Tetragonal LiCd2GaTe4 from first principles

LiCd2GaTe4 was derived from LiCd2GaSe4 (I-4) by replacing Se by Te.

Method
We optimised the atoms and lattice with plane-wave PBEsol in VASP, keeping the symmetry. We then ran PBEsol+SOC (GPAW) on the result. For comparison we relaxed it with the hybrid HSE06 (VASP) and the machine-learned potential MACE-MPA-0.

Computing times, on virtual CPUs of a shared Intel Xeon server
Method | k-points | One run
PBEsol (VASP) | 6×6×6 | not given
PBEsol+SOC (GPAW) | 6×6×6 | 4 min on 2 CPUs
r2SCAN (GPAW) | 6×6×6 | 13 min on 8 CPUs
MGGAC (VASP) | 6×6×6 | not given
revM06 (VASP) | 3×3×3 | not given
HSE06 (VASP) | 3×3×3 | not given
MACE-MPA-0 | n/a | under 1 s on 1 CPU
One run is the wall time to compute the 8-atom cell from scratch, at fixed geometry with those k-points, plus any analysis of its bands, orbitals and charges, which differs between methods. Semilocal runs correct the energies, forces and stresses of revM06 (VASP) and HSE06 (VASP) for a coarse k-mesh, and a single run's time leaves them out.

The HSE06 k-mesh is coarse, which can put its gap about 0.05 eV off.

Properties
Property | Method and value
Band gap (eV) | PBEsol gives 1.03, HSE06 gives 1.85, PBEsol+SOC gives 0.73
Formation energy (eV/atom) | PBEsol gives −0.475, HSE06 gives −0.665, MACE-MPA-0 gives −0.568
Volume per atom (Å³) | PBEsol gives 31.53, HSE06 gives 32.40, MACE-MPA-0 gives 33.50
Bulk modulus (GPa) | PBEsol gives 35, MACE-MPA-0 gives 29
Harmonic-mean electron mass (m_e) | PBEsol gives 0.112, HSE06 gives 0.146
Harmonic-mean hole mass (m_e) | PBEsol gives 0.26, HSE06 gives 0.31
Shear modulus (GPa) | PBEsol gives 14, MACE-MPA-0 gives 13

In PBEsol the gap is direct; the valence edge is mainly Te p; the conduction edge is mainly Te s, Ga s and Cd s. revM06 typically makes a semiconductor's gap 1.3 eV too wide. The hybrid revM06 in the program VASP disagrees on the band gap, giving 3.23 eV.

Stability
At 0 K, PBEsol finds no imaginary vibration at the zone centre.

Structure
The crystal is tetragonal, I-4 (No. 82), with a = 6.307 Å, c = 12.685 Å. Its sites are Li 2a (0, 0, 0); Ga 2c (0, 1/2, 1/4); Te 8g (0.228, 0.255, 0.1261); Cd 2b (0, 0, 1/2), 2d (1/2, 0, 1/4). Li has 4 Te at 2.69 Å; Cd has 4 Te at 2.81 to 2.83 Å; Ga has 4 Te at 2.63 Å.